Relaxed structures: GaAl3N3P

Biaxial strain was applied to GaAl3N3P in the (010) plane. Positive strain is tensile. Indices refer to the conventional cell of the ordered crystal (Cm). The atoms and the rest of the lattice relaxed, so that the only stress is the imposed one.

GaAl3N3P (Cm), relaxed in HSE06 (our DFT code):
{"group": "Cm", "cell": {"a": 12.155, "b": 3.308, "c": 5.73, "beta": 117.14}, "sites": [["Al", "2a", 0.2721, 0, 0.5985], ["Al", "2a", 0.479, 0, 0.1151], ["Al", "2a", 0.4984, 0.5, 0.6958], ["Ga", "2a", 0.2466, 0.5, 0.0851], ["N", "2a", 0.0535, 0.5, 0.8891], ["N", "2a", 0.3037, 0, 0.9654], ["N", "2a", 0.3219, 0.5, 0.4986], ["P", "2a", 0.0648, 0, 0.3924]]}

GaAl3N3P (Cm), relaxed in HISS (our DFT code):
{"group": "Cm", "cell": {"a": 12.097, "b": 3.29, "c": 5.703, "beta": 117.22}, "sites": [["Al", "2a", 0.272, 0, 0.5979], ["Al", "2a", 0.479, 0, 0.1154], ["Al", "2a", 0.4985, 0.5, 0.696], ["Ga", "2a", 0.2466, 0.5, 0.0847], ["N", "2a", 0.0537, 0.5, 0.8901], ["N", "2a", 0.3037, 0, 0.9657], ["N", "2a", 0.3218, 0.5, 0.4974], ["P", "2a", 0.0647, 0, 0.3927]]}

GaAl3N3P (Cm), relaxed in LDA (CP2K):
{"group": "Cm", "cell": {"a": 12.09, "b": 3.278, "c": 5.688, "beta": 117.11}, "sites": [["Al", "2a", 0.2717, 0, 0.5978], ["Al", "2a", 0.4789, 0, 0.1148], ["Al", "2a", 0.4984, 0.5, 0.696], ["Ga", "2a", 0.2464, 0.5, 0.0854], ["N", "2a", 0.0537, 0.5, 0.8895], ["N", "2a", 0.3039, 0, 0.965], ["N", "2a", 0.3221, 0.5, 0.4987], ["P", "2a", 0.0649, 0, 0.3929]]}

GaAl3N3P (Cm), -3% biaxial strain in the (010) plane, relaxed in r2SCAN (our DFT code):
{"group": "Cm", "cell": {"a": 11.805, "b": 3.381, "c": 5.566, "beta": 117.11}, "sites": [["Al", "2a", 0.0013, 0, 0.7002], ["Al", "2a", 0.2747, 0, 0.5991], ["Al", "2a", 0.4781, 0, 0.1165], ["Ga", "2a", 0.2462, 0.5, 0.0876], ["N", "2a", 0.0526, 0.5, 0.8832], ["N", "2a", 0.3007, 0, 0.9676], ["N", "2a", 0.3218, 0.5, 0.5019], ["P", "2a", 0.0645, 0, 0.3839]]}

GaAl3N3P (Cm), -3% biaxial strain in the (010) plane, relaxed in PBEsol (our DFT code):
{"group": "Cm", "cell": {"a": 11.814, "b": 3.386, "c": 5.564, "beta": 117.07}, "sites": [["Al", "2a", 0.0021, 0, 0.7015], ["Al", "2a", 0.2753, 0, 0.5989], ["Al", "2a", 0.4772, 0, 0.1159], ["Ga", "2a", 0.2459, 0.5, 0.0883], ["N", "2a", 0.053, 0.5, 0.8833], ["N", "2a", 0.2994, 0, 0.9673], ["N", "2a", 0.3222, 0.5, 0.5016], ["P", "2a", 0.0649, 0, 0.3832]]}

GaAl3N3P (Cm), -3% biaxial strain in the (010) plane, relaxed in HSE06 (our DFT code):
{"group": "Cm", "cell": {"a": 11.79, "b": 3.38, "c": 5.558, "beta": 117.14}, "sites": [["Al", "2a", 0.0014, 0, 0.7007], ["Al", "2a", 0.2752, 0, 0.5994], ["Al", "2a", 0.4778, 0, 0.1163], ["Ga", "2a", 0.2462, 0.5, 0.0875], ["N", "2a", 0.0525, 0.5, 0.8833], ["N", "2a", 0.3004, 0, 0.9675], ["N", "2a", 0.3218, 0.5, 0.5014], ["P", "2a", 0.0647, 0, 0.3839]]}

GaAl3N3P (Cm), -3% biaxial strain in the (010) plane, relaxed in HISS (our DFT code):
{"group": "Cm", "cell": {"a": 11.734, "b": 3.361, "c": 5.532, "beta": 117.21}, "sites": [["Al", "2a", 0.0014, 0, 0.7008], ["Al", "2a", 0.2752, 0, 0.5988], ["Al", "2a", 0.4779, 0, 0.1169], ["Ga", "2a", 0.2461, 0.5, 0.0868], ["N", "2a", 0.0527, 0.5, 0.8845], ["N", "2a", 0.3005, 0, 0.9676], ["N", "2a", 0.3217, 0.5, 0.5], ["P", "2a", 0.0646, 0, 0.3846]]}

GaAl3N3P (Cm), -3% biaxial strain in the (010) plane, relaxed in LDA (CP2K):
{"group": "Cm", "cell": {"a": 11.727, "b": 3.352, "c": 5.517, "beta": 117.11}, "sites": [["Al", "2a", 0.0013, 0, 0.7006], ["Al", "2a", 0.2746, 0, 0.5987], ["Al", "2a", 0.4779, 0, 0.1164], ["Ga", "2a", 0.2461, 0.5, 0.0877], ["N", "2a", 0.0527, 0.5, 0.8834], ["N", "2a", 0.3007, 0, 0.9674], ["N", "2a", 0.322, 0.5, 0.5019], ["P", "2a", 0.0646, 0, 0.384]]}

GaAl3N3P (Cm), -1.5% biaxial strain in the (010) plane, relaxed in r2SCAN (our DFT code):
{"group": "Cm", "cell": {"a": 11.988, "b": 3.343, "c": 5.652, "beta": 117.11}, "sites": [["Al", "2a", 0.273, 0, 0.5986], ["Al", "2a", 0.4787, 0, 0.1158], ["Al", "2a", 0.4998, 0.5, 0.6977], ["Ga", "2a", 0.2463, 0.5, 0.0864], ["N", "2a", 0.0533, 0.5, 0.8864], ["N", "2a", 0.3025, 0, 0.9664], ["N", "2a", 0.3219, 0.5, 0.5003], ["P", "2a", 0.0646, 0, 0.3884]]}

GaAl3N3P (Cm), -1.5% biaxial strain in the (010) plane, relaxed in PBEsol (our DFT code):
{"group": "Cm", "cell": {"a": 11.996, "b": 3.345, "c": 5.651, "beta": 117.07}, "sites": [["Al", "2a", 0.0004, 0, 0.6987], ["Al", "2a", 0.2735, 0, 0.5985], ["Al", "2a", 0.4778, 0, 0.1151], ["Ga", "2a", 0.2461, 0.5, 0.087], ["N", "2a", 0.0537, 0.5, 0.8868], ["N", "2a", 0.3013, 0, 0.9662], ["N", "2a", 0.3222, 0.5, 0.4998], ["P", "2a", 0.065, 0, 0.388]]}

GaAl3N3P (Cm), -1.5% biaxial strain in the (010) plane, relaxed in HSE06 (our DFT code):
{"group": "Cm", "cell": {"a": 11.972, "b": 3.341, "c": 5.644, "beta": 117.14}, "sites": [["Al", "2a", 0.2735, 0, 0.599], ["Al", "2a", 0.4784, 0, 0.1155], ["Al", "2a", 0.4998, 0.5, 0.698], ["Ga", "2a", 0.2464, 0.5, 0.0864], ["N", "2a", 0.0532, 0.5, 0.8866], ["N", "2a", 0.3022, 0, 0.9663], ["N", "2a", 0.3218, 0.5, 0.4997], ["P", "2a", 0.0648, 0, 0.3884]]}

GaAl3N3P (Cm), -1.5% biaxial strain in the (010) plane, relaxed in HISS (our DFT code):
{"group": "Cm", "cell": {"a": 11.916, "b": 3.323, "c": 5.617, "beta": 117.21}, "sites": [["Al", "2a", 0.2734, 0, 0.5984], ["Al", "2a", 0.4784, 0, 0.116], ["Al", "2a", 0.4999, 0.5, 0.6982], ["Ga", "2a", 0.2463, 0.5, 0.0859], ["N", "2a", 0.0535, 0.5, 0.8878], ["N", "2a", 0.3022, 0, 0.9666], ["N", "2a", 0.3218, 0.5, 0.4984], ["P", "2a", 0.0647, 0, 0.3889]]}

GaAl3N3P (Cm), -1.5% biaxial strain in the (010) plane, relaxed in LDA (CP2K):
{"group": "Cm", "cell": {"a": 11.909, "b": 3.313, "c": 5.602, "beta": 117.11}, "sites": [["Al", "2a", 0.273, 0, 0.5982], ["Al", "2a", 0.4784, 0, 0.1156], ["Al", "2a", 0.4998, 0.5, 0.698], ["Ga", "2a", 0.2462, 0.5, 0.0866], ["N", "2a", 0.0535, 0.5, 0.8868], ["N", "2a", 0.3024, 0, 0.9661], ["N", "2a", 0.322, 0.5, 0.5], ["P", "2a", 0.0647, 0, 0.3886]]}

GaAl3N3P (Cm), +1.5% biaxial strain in the (010) plane, relaxed in r2SCAN (our DFT code):
{"group": "Cm", "cell": {"a": 12.353, "b": 3.281, "c": 5.824, "beta": 117.11}, "sites": [["Al", "2a", 0.2706, 0, 0.5977], ["Al", "2a", 0.4798, 0, 0.115], ["Al", "2a", 0.4972, 0.5, 0.6938], ["Ga", "2a", 0.2469, 0.5, 0.0833], ["N", "2a", 0.0531, 0.5, 0.8904], ["N", "2a", 0.3054, 0, 0.9646], ["N", "2a", 0.3221, 0.5, 0.4993], ["P", "2a", 0.0648, 0, 0.396]]}

GaAl3N3P (Cm), +1.5% biaxial strain in the (010) plane, relaxed in PBEsol (our DFT code):
{"group": "Cm", "cell": {"a": 12.362, "b": 3.272, "c": 5.823, "beta": 117.07}, "sites": [["Al", "2a", 0.2713, 0, 0.5979], ["Al", "2a", 0.4786, 0, 0.113], ["Al", "2a", 0.4974, 0.5, 0.6948], ["Ga", "2a", 0.2466, 0.5, 0.084], ["N", "2a", 0.0538, 0.5, 0.8915], ["N", "2a", 0.3045, 0, 0.964], ["N", "2a", 0.3223, 0.5, 0.4976], ["P", "2a", 0.0655, 0, 0.3971]]}

GaAl3N3P (Cm), +1.5% biaxial strain in the (010) plane, relaxed in HSE06 (our DFT code):
{"group": "Cm", "cell": {"a": 12.337, "b": 3.28, "c": 5.816, "beta": 117.14}, "sites": [["Al", "2a", 0.2709, 0, 0.598], ["Al", "2a", 0.4796, 0, 0.1149], ["Al", "2a", 0.4972, 0.5, 0.694], ["Ga", "2a", 0.247, 0.5, 0.0836], ["N", "2a", 0.0533, 0.5, 0.8907], ["N", "2a", 0.3051, 0, 0.9647], ["N", "2a", 0.322, 0.5, 0.4983], ["P", "2a", 0.0649, 0, 0.3958]]}

GaAl3N3P (Cm), +1.5% biaxial strain in the (010) plane, relaxed in HISS (our DFT code):
{"group": "Cm", "cell": {"a": 12.279, "b": 3.263, "c": 5.788, "beta": 117.21}, "sites": [["Al", "2a", 0.2709, 0, 0.5974], ["Al", "2a", 0.4796, 0, 0.1152], ["Al", "2a", 0.4974, 0.5, 0.6941], ["Ga", "2a", 0.2469, 0.5, 0.0833], ["N", "2a", 0.0536, 0.5, 0.8917], ["N", "2a", 0.305, 0, 0.9651], ["N", "2a", 0.3219, 0.5, 0.4971], ["P", "2a", 0.0648, 0, 0.3959]]}

GaAl3N3P (Cm), +1.5% biaxial strain in the (010) plane, relaxed in LDA (CP2K):
{"group": "Cm", "cell": {"a": 12.271, "b": 3.244, "c": 5.773, "beta": 117.11}, "sites": [["Al", "2a", 0.2709, 0, 0.5976], ["Al", "2a", 0.4791, 0, 0.1137], ["Al", "2a", 0.4971, 0.5, 0.6944], ["Ga", "2a", 0.2467, 0.5, 0.0841], ["N", "2a", 0.0535, 0.5, 0.8914], ["N", "2a", 0.3053, 0, 0.9639], ["N", "2a", 0.3222, 0.5, 0.498], ["P", "2a", 0.0652, 0, 0.3971]]}

GaAl3N3P (Cm), +3% biaxial strain in the (010) plane, relaxed in r2SCAN (our DFT code):
{"group": "Cm", "cell": {"a": 12.535, "b": 3.252, "c": 5.91, "beta": 117.11}, "sites": [["Al", "2a", 0.2701, 0, 0.5974], ["Al", "2a", 0.4801, 0, 0.114], ["Al", "2a", 0.4959, 0.5, 0.6926], ["Ga", "2a", 0.2475, 0.5, 0.0815], ["N", "2a", 0.0523, 0.5, 0.8912], ["N", "2a", 0.3067, 0, 0.9637], ["N", "2a", 0.3223, 0.5, 0.4997], ["P", "2a", 0.0651, 0, 0.3998]]}

GaAl3N3P (Cm), +3% biaxial strain in the (010) plane, relaxed in PBEsol (our DFT code):
{"group": "Cm", "cell": {"a": 12.545, "b": 3.239, "c": 5.909, "beta": 117.07}, "sites": [["Al", "2a", 0.2708, 0, 0.5979], ["Al", "2a", 0.4788, 0, 0.1116], ["Al", "2a", 0.4959, 0.5, 0.6935], ["Ga", "2a", 0.2471, 0.5, 0.0824], ["N", "2a", 0.0531, 0.5, 0.8925], ["N", "2a", 0.3059, 0, 0.9631], ["N", "2a", 0.3225, 0.5, 0.4977], ["P", "2a", 0.0658, 0, 0.4012]]}

GaAl3N3P (Cm), +3% biaxial strain in the (010) plane, relaxed in HSE06 (our DFT code):
{"group": "Cm", "cell": {"a": 12.519, "b": 3.256, "c": 5.902, "beta": 117.14}, "sites": [["Al", "2a", 0.2701, 0, 0.5975], ["Al", "2a", 0.4803, 0, 0.1147], ["Al", "2a", 0.496, 0.5, 0.6925], ["Ga", "2a", 0.2475, 0.5, 0.0818], ["N", "2a", 0.0527, 0.5, 0.8916], ["N", "2a", 0.3063, 0, 0.9642], ["N", "2a", 0.3221, 0.5, 0.4987], ["P", "2a", 0.065, 0, 0.3989]]}

GaAl3N3P (Cm), +3% biaxial strain in the (010) plane, relaxed in HISS (our DFT code):
{"group": "Cm", "cell": {"a": 12.46, "b": 3.241, "c": 5.874, "beta": 117.21}, "sites": [["Al", "2a", 0.2699, 0, 0.5968], ["Al", "2a", 0.4803, 0, 0.1152], ["Al", "2a", 0.4963, 0.5, 0.6926], ["Ga", "2a", 0.2475, 0.5, 0.0817], ["N", "2a", 0.0531, 0.5, 0.8926], ["N", "2a", 0.3061, 0, 0.9648], ["N", "2a", 0.322, 0.5, 0.4975], ["P", "2a", 0.0648, 0, 0.3987]]}

GaAl3N3P (Cm), +3% biaxial strain in the (010) plane, relaxed in LDA (CP2K):
{"group": "Cm", "cell": {"a": 12.453, "b": 3.212, "c": 5.858, "beta": 117.11}, "sites": [["Al", "2a", 0.2704, 0, 0.5976], ["Al", "2a", 0.4792, 0, 0.1122], ["Al", "2a", 0.4957, 0.5, 0.6932], ["Ga", "2a", 0.2471, 0.5, 0.0827], ["N", "2a", 0.0529, 0.5, 0.8924], ["N", "2a", 0.3066, 0, 0.9629], ["N", "2a", 0.3224, 0.5, 0.498], ["P", "2a", 0.0656, 0, 0.4011]]}

GaAl3N3P (Cm), +3% biaxial strain in the (010) plane, other dimensions held, relaxed in r2SCAN (our DFT code):
{"group": "Cm", "cell": {"a": 12.535, "b": 3.31, "c": 5.91, "beta": 117.11}, "sites": [["Al", "2a", 0.2702, 0, 0.5976], ["Al", "2a", 0.4807, 0, 0.1155], ["Al", "2a", 0.4961, 0.5, 0.693], ["Ga", "2a", 0.2476, 0.5, 0.0809], ["N", "2a", 0.052, 0.5, 0.8895], ["N", "2a", 0.3066, 0, 0.9647], ["N", "2a", 0.3222, 0.5, 0.5018], ["P", "2a", 0.0645, 0, 0.397]]}

GaAl3N3P (Cm), +3% biaxial strain in the (010) plane, other dimensions held, relaxed in PBEsol (our DFT code):
{"group": "Cm", "cell": {"a": 12.545, "b": 3.308, "c": 5.909, "beta": 117.07}, "sites": [["Al", "2a", 0.2709, 0, 0.5979], ["Al", "2a", 0.4796, 0, 0.1135], ["Al", "2a", 0.4963, 0.5, 0.6941], ["Ga", "2a", 0.2474, 0.5, 0.0818], ["N", "2a", 0.0526, 0.5, 0.8903], ["N", "2a", 0.3058, 0, 0.9643], ["N", "2a", 0.3222, 0.5, 0.5002], ["P", "2a", 0.0651, 0, 0.3979]]}

GaAl3N3P (Cm), +3% biaxial strain in the (010) plane, other dimensions held, relaxed in HSE06 (our DFT code):
{"group": "Cm", "cell": {"a": 12.519, "b": 3.308, "c": 5.902, "beta": 117.14}, "sites": [["Al", "2a", 0.2704, 0, 0.5978], ["Al", "2a", 0.4807, 0, 0.1155], ["Al", "2a", 0.4962, 0.5, 0.693], ["Ga", "2a", 0.2477, 0.5, 0.0814], ["N", "2a", 0.0524, 0.5, 0.8901], ["N", "2a", 0.3062, 0, 0.965], ["N", "2a", 0.3219, 0.5, 0.5004], ["P", "2a", 0.0645, 0, 0.3967]]}

GaAl3N3P (Cm), +3% biaxial strain in the (010) plane, other dimensions held, relaxed in HISS (our DFT code):
{"group": "Cm", "cell": {"a": 12.46, "b": 3.29, "c": 5.874, "beta": 117.21}, "sites": [["Al", "2a", 0.2703, 0, 0.5971], ["Al", "2a", 0.4806, 0, 0.1159], ["Al", "2a", 0.4964, 0.5, 0.6932], ["Ga", "2a", 0.2476, 0.5, 0.0813], ["N", "2a", 0.0528, 0.5, 0.8912], ["N", "2a", 0.306, 0, 0.9655], ["N", "2a", 0.3218, 0.5, 0.499], ["P", "2a", 0.0644, 0, 0.3968]]}

GaAl3N3P (Cm), +3% biaxial strain in the (010) plane, other dimensions held, relaxed in LDA (CP2K):
{"group": "Cm", "cell": {"a": 12.453, "b": 3.278, "c": 5.858, "beta": 117.11}, "sites": [["Al", "2a", 0.2705, 0, 0.5975], ["Al", "2a", 0.48, 0, 0.114], ["Al", "2a", 0.4961, 0.5, 0.6937], ["Ga", "2a", 0.2474, 0.5, 0.0822], ["N", "2a", 0.0524, 0.5, 0.8903], ["N", "2a", 0.3065, 0, 0.9641], ["N", "2a", 0.3222, 0.5, 0.5001], ["P", "2a", 0.0649, 0, 0.3979]]}
